K2NaGeOF5 (I4mm)

This crystal was modelled from K2NaTiOF5 (I4mm) by replacing Ti by Ge.

VASP relaxed the cell in HSE06, with PBE PAW potentials (O, F, Na_pv, K_sv, Ge_d), a 520 eV cutoff, Gaussian smearing of 0.02 eV, 25% exact exchange screened at 0.2 1/Å, and energies, forces and stresses corrected to twice the k-points along each axis by r2SCAN's change. That geometry also served for SCAN+rVV10 (VASP). A copy was also relaxed with r2SCAN (VASP) and the machine-learned potential SevenNet-l3i5.

Computing times, on virtual CPUs of a shared Intel Xeon server
Method | k-points | One run
HSE06 (VASP) | 3×3×3 | 3.1 min on 8 CPUs
r2SCAN (VASP) | 6×6×6 | 7.4 min on 2 CPUs
SCAN+rVV10 (VASP) | 6×6×6 | 9.9 min on 2 CPUs
HSE06+BSE (VASP) | 5×5×5 | 11 min on 16 CPUs
SevenNet-l3i5 | n/a | under 1 s on 1 CPU
One run is the wall time to compute the 10-atom cell from scratch, at fixed geometry with those k-points, plus any analysis of its bands, orbitals and charges, which differs between methods. Semilocal runs correct the energies, forces and stresses of HSE06 (VASP) for a coarse k-mesh, and a single run's time leaves them out. The time of a method with +BSE in its name includes its semilocal bands and screening, but not the run whose gap it borrows.

SCAN+rVV10 is the meta-GGA SCAN with nonlocal correlation for dispersion forces. SCAN+rVV10 typically makes a semiconductor's gap 0.8 eV too narrow. The HSE06 k-mesh is coarse, which can put its gap about 0.05 eV off.

Property | Method and value
Band gap (eV) | HSE06 gives 5.35, r2SCAN gives 4.18, SCAN+rVV10 gives 4.04
Formation energy (eV/atom) | HSE06 gives −2.639, r2SCAN gives −2.785, SevenNet-l3i5 gives −2.578
Volume per atom (Å³) | HSE06 gives 14.29, r2SCAN gives 13.76, SevenNet-l3i5 gives 14.77
Bulk modulus (GPa) | SevenNet-l3i5 gives 37
Harmonic-mean electron mass (m_e) | r2SCAN gives 0.587
Harmonic-mean hole mass (m_e) | r2SCAN gives 2.58

In HSE06 the gap is direct; the valence edge is mainly O p. Excitons were added by the Bethe-Salpeter equation (HSE06+BSE, in VASP), on PBEsol bands moved rigidly to the gap of HSE06. In tests, such excitons' binding energies lay up to 35% above those of published calculations. The ions are held still. In a polar crystal their screening weakens the real binding, at times severalfold if it is well under 1 eV. The equation's k-mesh and limited bands can put its refractive index 5% off, or 10% near the absorption edge. HSE06's gap is often 1 to 3 eV too narrow in a wide-gap crystal, and about 1 eV in a thin film, which puts the excitons too low by as much, and an index up to 15% too high. In HSE06+BSE, the lowest direct exciton's binding energy is 1.88 eV, the lowest bright exciton's energy is 3.47 eV and the mean refractive index at 589 nm is 1.56. The binding energy counts from the smallest direct gap, and that exciton is bright.

At 0 K, SevenNet-l3i5 finds no imaginary vibration in a supercell of 80 atoms.

data_K2NaGeOF5
_symmetry_space_group_name_H-M 'I4mm'
_symmetry_Int_Tables_number 107
_cell_length_a 5.825
_cell_length_b 5.825
_cell_length_c 8.419
_cell_angle_alpha 90
_cell_angle_beta 90
_cell_angle_gamma 90
loop_
_atom_site_label
_atom_site_fract_x
_atom_site_fract_y
_atom_site_fract_z
O1 0 0 0.9683
F1 0 0 0.5428
F2 0.2739 0.2739 0.2408
Na1 0 0 0.2311
K1 0 0.5 0.0007
Ge1 0 0 0.766

Na has 4 F at 2.26 and 1 O at 2.21 Å; Ge has 5 F at 1.88 and 1 O at 1.70 Å.